Relaxed structures: Zr3Fe4Sb2

Hydrostatic pressure was applied to Zr3Fe4Sb2. The atoms and the lattice relaxed at each pressure.

Zr3Fe4Sb2 (P-62m), at 1.5 GPa, relaxed in PBEsol (GPAW):
{"group": "P-62m", "cell": {"a": 6.54, "c": 3.927}, "sites": [["Fe", "1a", 0, 0, 0], ["Fe", "3g", 0, 0.7857, 0.5], ["Sb", "2d", "1/3", "2/3", 0.5], ["Zr", "3f", 0, 0.3731, 0]]}

Zr3Fe4Sb2 (P-62m), at 3 GPa, relaxed in PBEsol (GPAW):
{"group": "P-62m", "cell": {"a": 6.519, "c": 3.916}, "sites": [["Fe", "1a", 0, 0, 0], ["Fe", "3g", 0, 0.7852, 0.5], ["Sb", "2d", "1/3", "2/3", 0.5], ["Zr", "3f", 0, 0.3737, 0]]}

Zr3Fe4Sb2 (P-62m), at 4.5 GPa, relaxed in PBEsol (GPAW):
{"group": "P-62m", "cell": {"a": 6.499, "c": 3.907}, "sites": [["Fe", "1a", 0, 0, 0], ["Fe", "3g", 0, 0.7849, 0.5], ["Sb", "2d", "1/3", "2/3", 0.5], ["Zr", "3f", 0, 0.374, 0]]}

Zr3Fe4Sb2 (P-62m), at 6 GPa, relaxed in PBEsol (GPAW):
{"group": "P-62m", "cell": {"a": 6.48, "c": 3.897}, "sites": [["Fe", "1a", 0, 0, 0], ["Fe", "3g", 0, 0.7844, 0.5], ["Sb", "2d", "1/3", "2/3", 0.5], ["Zr", "3f", 0, 0.3745, 0]]}
